Crystal record: La2InGa3Al4 (Amm2)

La2InGa3Al4 was derived from LaGa2Al2 (I4/mmm) by replacing 25% of the Ga by In in an ordered pattern.

Method
PBEsol: plane-wave DFT, gave the structure
HSE06: hybrid DFT, relaxed for itself
MACE-MPA-0: machine-learned potential, relaxed for itself
r2SCAN: meta-GGA DFT, relaxed for itself

Computing times, on virtual CPUs of a shared AMD EPYC server
Method | k-points | One run
PBEsol | 5×6×6 | 39 s on 1 CPU
r2SCAN | 5×6×6 | 48 s on 1 CPU
HSE06 | 5×6×6 | 62 s on 6 CPUs
MACE-MPA-0 | n/a | under 1 s on 1 CPU
One run is the wall time to compute the 10-atom cell from scratch, at fixed geometry with those k-points, plus any analysis of its bands, orbitals and charges, which differs between methods.

PBEsol: This metal's shear constants change too much with the k-mesh or smearing to give. HSE06 tends to make a metal's bands too wide and its moments too large, so a GGA is often nearer to measurement. The density of states is a broadened average over interpolated bands, and can be 20% or more from the value at the Fermi level itself.

Properties
Property | Method and value
Formation energy (eV/atom) | PBEsol gives −0.444, HSE06 gives −0.487, MACE-MPA-0 gives −0.442, r2SCAN gives −0.490
Volume per atom (Å³) | PBEsol gives 20.80, HSE06 gives 21.38, MACE-MPA-0 gives 21.41, r2SCAN gives 21.30
Bulk modulus (GPa) | PBEsol gives 75, MACE-MPA-0 gives 68, r2SCAN gives 73
Density of states within 0.4 eV of E_F (states/eV per atom) | PBEsol gives 0.46, HSE06 gives 0.40, r2SCAN gives 0.44

It has no band gap in PBEsol. It has none in HSE06 either.

Stability
At 0 K, PBEsol finds no imaginary vibration at the zone centre. Its PBEsol energy of mixing from LaGa2Al2 and LaIn2Al2 in the I4/mmm structure is +7 meV/atom.

Structure
data_La2InGa3Al4
_symmetry_space_group_name_H-M 'Amm2'
_symmetry_Int_Tables_number 38
_cell_length_a 6.103
_cell_length_b 6.093
_cell_length_c 11.186
_cell_angle_alpha 90
_cell_angle_beta 90
_cell_angle_gamma 90
loop_
_atom_site_label
_atom_site_fract_x
_atom_site_fract_y
_atom_site_fract_z
Al1 0.2638 0.2382 0.2532
In1 0 0 0.6171
Ga1 0.5 0 0.1083
Ga2 0.5 0 0.8862
Ga3 0 0 0.3815
La1 0 0 0.9951
La2 0.5 0 0.4989